Relaxed structures: Ru3Ir2

The amount of Mn in Ru3Ir2 was varied, by putting it in place of one Ir atom (site 2 of 2) in cells of 30 and 10 atoms. In each cell the atoms and the lattice relaxed.

Ru3Ir2 (P-6m2), relaxed in r2SCAN (our DFT code):
{"group": "P-6m2", "cell": {"a": 2.717, "c": 21.56}, "sites": [["Ir", "2i", "2/3", "1/3", 0.1003], ["Ir", "2i", "2/3", "1/3", 0.3011], ["Ru", "1c", "1/3", "2/3", 0], ["Ru", "1f", "2/3", "1/3", 0.5], ["Ru", "2h", "1/3", "2/3", 0.2006], ["Ru", "2h", "1/3", "2/3", 0.4026]]}

Ru3Ir2 (P-6m2), relaxed in PBEsol (our DFT code):
{"group": "P-6m2", "cell": {"a": 2.705, "c": 21.478}, "sites": [["Ir", "2i", "2/3", "1/3", 0.1003], ["Ir", "2i", "2/3", "1/3", 0.3011], ["Ru", "1c", "1/3", "2/3", 0], ["Ru", "1f", "2/3", "1/3", 0.5], ["Ru", "2h", "1/3", "2/3", 0.2006], ["Ru", "2h", "1/3", "2/3", 0.4025]]}

Ru3Ir2 (P-6m2), relaxed in vdW-DF3-opt1 (Quantum ESPRESSO):
{"group": "P-6m2", "cell": {"a": 2.716, "c": 21.559}, "sites": [["Ir", "2i", "2/3", "1/3", 0.1003], ["Ir", "2i", "2/3", "1/3", 0.3011], ["Ru", "1c", "1/3", "2/3", 0], ["Ru", "1f", "2/3", "1/3", 0.5], ["Ru", "2h", "1/3", "2/3", 0.2006], ["Ru", "2h", "1/3", "2/3", 0.4026]]}

Ru3Ir2 (P-6m2), relaxed in HSE06 (our DFT code):
{"group": "P-6m2", "cell": {"a": 2.701, "c": 21.387}, "sites": [["Ir", "2i", "2/3", "1/3", 0.1003], ["Ir", "2i", "2/3", "1/3", 0.3011], ["Ru", "1c", "1/3", "2/3", 0], ["Ru", "1f", "2/3", "1/3", 0.5], ["Ru", "2h", "1/3", "2/3", 0.2008], ["Ru", "2h", "1/3", "2/3", 0.4028]]}

Mn substituting for Ir (site 2 of 2) in Ru3Ir2 (P-6m2), 8.33% Mn, relaxed in r2SCAN (our DFT code):
{"group": "P31m", "cell": {"a": 4.695, "c": 21.469}, "sites": [["Ir", "1a", 0, 0, 0.1017], ["Ir", "1a", 0, 0, 0.6985], ["Ir", "1a", 0, 0, 0.9001], ["Ir", "2b", "1/3", "2/3", 0.1018], ["Ir", "2b", "1/3", "2/3", 0.301], ["Ir", "2b", "1/3", "2/3", 0.6985], ["Ir", "2b", "1/3", "2/3", 0.9002], ["Mn", "1a", 0, 0, 0.3003], ["Ru", "1a", 0, 0, 0.4986], ["Ru", "2b", "1/3", "2/3", 0.4987], ["Ru", "3c", 0, 0.6669, 0.0009], ["Ru", "3c", 0, 0.6669, 0.5967], ["Ru", "3c", 0, 0.6672, 0.7995], ["Ru", "3c", 0, 0.6716, 0.3996], ["Ru", "3c", 0, 0.6726, 0.2034]]}

Mn substituting for Ir (site 2 of 2) in Ru3Ir2 (P-6m2), 8.33% Mn, relaxed in PBEsol (our DFT code):
{"group": "P31m", "cell": {"a": 4.675, "c": 21.394}, "sites": [["Ir", "1a", 0, 0, 0.1017], ["Ir", "1a", 0, 0, 0.6985], ["Ir", "1a", 0, 0, 0.9001], ["Ir", "2b", "1/3", "2/3", 0.1019], ["Ir", "2b", "1/3", "2/3", 0.301], ["Ir", "2b", "1/3", "2/3", 0.6985], ["Ir", "2b", "1/3", "2/3", 0.9002], ["Mn", "1a", 0, 0, 0.3004], ["Ru", "1a", 0, 0, 0.4986], ["Ru", "2b", "1/3", "2/3", 0.4987], ["Ru", "3c", 0, 0.6667, 0.0009], ["Ru", "3c", 0, 0.6668, 0.5968], ["Ru", "3c", 0, 0.6671, 0.7994], ["Ru", "3c", 0, 0.6713, 0.3996], ["Ru", "3c", 0, 0.6722, 0.2033]]}

Mn substituting for Ir (site 2 of 2) in Ru3Ir2 (P-6m2), 8.33% Mn, relaxed in HSE06 (our DFT code):
{"group": "P31m", "cell": {"a": 4.666, "c": 21.299}, "sites": [["Ir", "1a", 0, 0, 0.1017], ["Ir", "1a", 0, 0, 0.6986], ["Ir", "1a", 0, 0, 0.9001], ["Ir", "2b", "1/3", "2/3", 0.1018], ["Ir", "2b", "1/3", "2/3", 0.301], ["Ir", "2b", "1/3", "2/3", 0.6986], ["Ir", "2b", "1/3", "2/3", 0.9002], ["Mn", "1a", 0, 0, 0.3002], ["Ru", "1a", 0, 0, 0.4986], ["Ru", "2b", "1/3", "2/3", 0.4986], ["Ru", "3c", 0, 0.6673, 0.5964], ["Ru", "3c", 0, 0.6677, 0.0009], ["Ru", "3c", 0, 0.6678, 0.7995], ["Ru", "3c", 0, 0.6722, 0.3997], ["Ru", "3c", 0, 0.6736, 0.2036]]}

Mn substituting for Ir (site 2 of 2) in Ru3Ir2 (P-6m2), 25% Mn, relaxed in r2SCAN (our DFT code):
10
Lattice="2.6978 0 0 -1.3489 2.3364 0 0 0 21.3256" pbc="T T T"
Ru 0 1.558 0.064
Ir 1.349 0.779 2.243
Ru 0 1.558 4.462
Mn 1.349 0.779 6.412
Ru 0 1.558 8.408
Ru 1.349 0.779 10.572
Ru 0 1.558 12.671
Ir 1.349 0.779 14.865
Ru 0 1.558 17.047
Ir 1.349 0.779 19.22

Mn substituting for Ir (site 2 of 2) in Ru3Ir2 (P-6m2), 25% Mn, relaxed in PBEsol (our DFT code):
10
Lattice="2.6865 0 0 -1.3432 2.3265 0 0 0 21.2535" pbc="T T T"
Ru 0 1.551 0.065
Ir 1.343 0.776 2.235
Ru 0 1.551 4.44
Mn 1.343 0.776 6.391
Ru 0 1.551 8.384
Ru 1.343 0.776 10.536
Ru 0 1.551 12.631
Ir 1.343 0.776 14.815
Ru 0 1.551 16.989
Ir 1.343 0.776 19.155

Mn substituting for Ir (site 2 of 2) in Ru3Ir2 (P-6m2), 25% Mn, relaxed in vdW-DF3-opt1 (Quantum ESPRESSO):
10
Lattice="2.697 0 0 -1.3485 2.3356 0 0 0 21.3215" pbc="T T T"
Ru 0 1.557 0.067
Ir 1.348 0.779 2.246
Ru 0 1.557 4.463
Mn 1.348 0.779 6.413
Ru 0 1.557 8.406
Ru 1.348 0.779 10.566
Ru 0 1.557 12.666
Ir 1.348 0.779 14.86
Ru 0 1.557 17.042
Ir 1.348 0.779 19.217

Mn substituting for Ir (site 2 of 2) in Ru3Ir2 (P-6m2), 25% Mn, relaxed in HSE06 (our DFT code):
10
Lattice="2.6822 0 0 -1.3411 2.3228 0 0 0 21.1347" pbc="T T T"
Ru 0 1.549 0.063
Ir 1.341 0.774 2.213
Ru 0 1.549 4.431
Mn 1.341 0.774 6.358
Ru 0 1.549 8.325
Ru 1.341 0.774 10.481
Ru 0 1.549 12.561
Ir 1.341 0.774 14.733
Ru 0 1.549 16.893
Ir 1.341 0.774 19.048
